Relaxed structures: Ta3Ni

One point defect at a time was put into Ta3Ni: Ni vacancy; Ta vacancy; N interstitial. The perfect cell has 32 atoms. Its lattice was held, and the atoms relaxed.

A neutral Ni vacancy in Ta3Ni (Pm-3n), 32-atom cell, relaxed in r2SCAN:
{"group": "Im-3", "cell": {"a": 10.13}, "sites": [["Ni", "6b", 0, 0, 0.5], ["Ni", "8c", 0.25, 0.25, 0.25], ["Ta", "24g", 0, 0.1256, 0.2498], ["Ta", "24g", 0, 0.3752, 0.2521]]}

A neutral Ni vacancy in Ta3Ni (Pm-3n), 32-atom cell, relaxed in PBEsol:
{"group": "Im-3", "cell": {"a": 10.077}, "sites": [["Ni", "6b", 0, 0, 0.5], ["Ni", "8c", 0.25, 0.25, 0.25], ["Ta", "24g", 0, 0.1256, 0.2498], ["Ta", "24g", 0, 0.3751, 0.252]]}

A neutral Ta vacancy in Ta3Ni (Pm-3n), 32-atom cell, relaxed in r2SCAN:
{"group": "I-4m2", "cell": {"a": 10.13, "c": 10.13}, "sites": [["Ni", "8i", 0, 0.2425, 0.1236], ["Ni", "8i", 0, 0.2487, 0.6256], ["Ta", "2a", 0, 0, 0], ["Ta", "2b", 0, 0, 0.5], ["Ta", "2d", 0, 0.5, 0.75], ["Ta", "4e", 0, 0, 0.249], ["Ta", "4f", 0, 0.5, 0.0181], ["Ta", "16j", 0.125, 0.2499, 0.3727], ["Ta", "16j", 0.1253, 0.2547, 0.8762]]}

A neutral Ta vacancy in Ta3Ni (Pm-3n), 32-atom cell, relaxed in PBEsol:
{"group": "I-4m2", "cell": {"a": 10.077, "c": 10.077}, "sites": [["Ni", "8i", 0, 0.2428, 0.1237], ["Ni", "8i", 0, 0.2485, 0.6252], ["Ta", "2a", 0, 0, 0], ["Ta", "2b", 0, 0, 0.5], ["Ta", "2d", 0, 0.5, 0.75], ["Ta", "4e", 0, 0, 0.2492], ["Ta", "4f", 0, 0.5, 0.0189], ["Ta", "16j", 0.1251, 0.2501, 0.3728], ["Ta", "16j", 0.1253, 0.2548, 0.8761]]}

A neutral N interstitial in Ta3Ni (Pm-3n), 32-atom cell, relaxed in r2SCAN:
33
Lattice="-5.0651 5.0651 -5.0651 -5.0651 5.0651 5.0651 5.0651 5.0651 5.0651" pbc="T T T"
Ta -3.819 5.015 -2.546
Ta -5.122 7.561 -1.279
Ta -2.57 3.773 -0.026
Ni -0.052 5.027 -0.024
Ta -2.589 6.282 -0.009
Ta -7.624 8.844 -0.026
Ni 0.053 0.053 0.053
Ta -2.585 8.847 0.069
Ta -0.051 2.519 1.246
Ta -5.105 7.567 1.245
Ta -0.017 7.545 1.265
Ni 2.37 2.37 2.37
Ta -3.8 5.048 2.48
Ta -1.292 5.039 2.495
Ta 1.217 5.056 2.476
Ni -2.543 7.557 2.541
Ni 2.492 7.606 2.522
Ta -6.344 10.073 2.496
Ta -3.82 10.09 2.502
Ta -1.286 10.104 2.506
N 3.429 3.43 3.43
Ta -5.091 7.571 3.779
Ta -0.026 7.56 3.773
Ta -4.997 12.611 3.782
Ni -0.038 5.041 5.013
Ta -2.546 6.311 5.014
Ta 2.48 6.33 5.048
Ta -2.569 8.851 5.008
Ni -0.024 10.078 5.027
Ta -2.564 11.375 5.025
Ta -0.009 7.541 6.282
Ta -1.283 10.198 7.545
Ni 2.541 7.587 7.557

A neutral N interstitial in Ta3Ni (Pm-3n), 32-atom cell, relaxed in PBEsol:
33
Lattice="-5.0383 5.0383 -5.0383 -5.0383 5.0383 5.0383 5.0383 5.0383 5.0383" pbc="T T T"
Ta -3.801 4.985 -2.535
Ta -5.093 7.521 -1.274
Ni 0.046 0.046 0.046
Ta -2.555 3.754 -0.026
Ni -0.05 4.998 -0.02
Ta -2.571 6.251 -0.015
Ta -7.581 8.797 -0.026
Ta -2.577 8.802 0.075
Ta -0.054 2.503 1.237
Ta -5.074 7.53 1.238
Ta -0.017 7.504 1.258
Ni 2.356 2.356 2.356
Ta -3.78 5.021 2.466
Ta -1.284 5.012 2.483
Ta 1.213 5.024 2.467
Ni -2.529 7.517 2.527
Ni 2.478 7.566 2.509
Ta -6.313 10.022 2.483
Ta -3.801 10.041 2.491
Ta -1.28 10.051 2.495
N 3.412 3.412 3.411
Ta -5.064 7.534 3.758
Ta -0.026 7.522 3.754
Ta -4.963 12.538 3.764
Ni -0.04 5.018 4.988
Ta -2.535 6.276 4.985
Ta 2.466 6.296 5.021
Ta -2.556 8.802 4.984
Ni -0.021 10.026 4.998
Ta -2.547 11.314 5.003
Ta -0.015 7.505 6.251
Ni 2.527 7.548 7.517
Ta -1.275 10.152 7.5
